Relaxed structures: CuGaO2

In CuGaO2, every Ga atom was replaced by Al, Sc or In. Each began in the structure of CuGaO2, and the atoms and the lattice relaxed within its symmetry.

CuScO2 (Fdd2), relaxed in PBEsol (VASP):
{"group": "Fdd2", "cell": {"a": 6.405, "b": 8.304, "c": 9.81}, "sites": [["Cu", "8a", 0, 0, 0.4156], ["O", "16b", 0.022, 0.1907, 0.1529], ["Sc", "8a", 0, 0, 0.0286]]}

CuInO2 (C2), unstable to distortion according to a learned potential, relaxed in PBEsol (VASP):
{"group": "C2", "cell": {"a": 6.557, "b": 10.088, "c": 3.855, "beta": 124.91}, "sites": [["Cu", "2a", 0, 0.4802, 0], ["Cu", "2b", 0, 0.3163, 0.5], ["In", "2a", 0, 0.0135, 0], ["In", "2b", 0, 0.7236, 0.5], ["O", "4c", 0.2189, 0.8667, 0.9629], ["O", "4c", 0.2478, 0.1165, 0.5542]]}

CuInO2 (C2), held on the lattice of CuGaO2, relaxed in PBEsol (VASP):
{"group": "C2", "cell": {"a": 6.526, "b": 8.773, "c": 4.361, "beta": 131.85}, "sites": [["Cu", "2a", 0, 0.4972, 0], ["Cu", "2b", 0, 0.6836, 0.5], ["In", "2a", 0, 0.0071, 0], ["In", "2b", 0, 0.3006, 0.5], ["O", "4c", 0.2053, 0.8681, 0.8999], ["O", "4c", 0.2345, 0.1377, 0.5243]]}
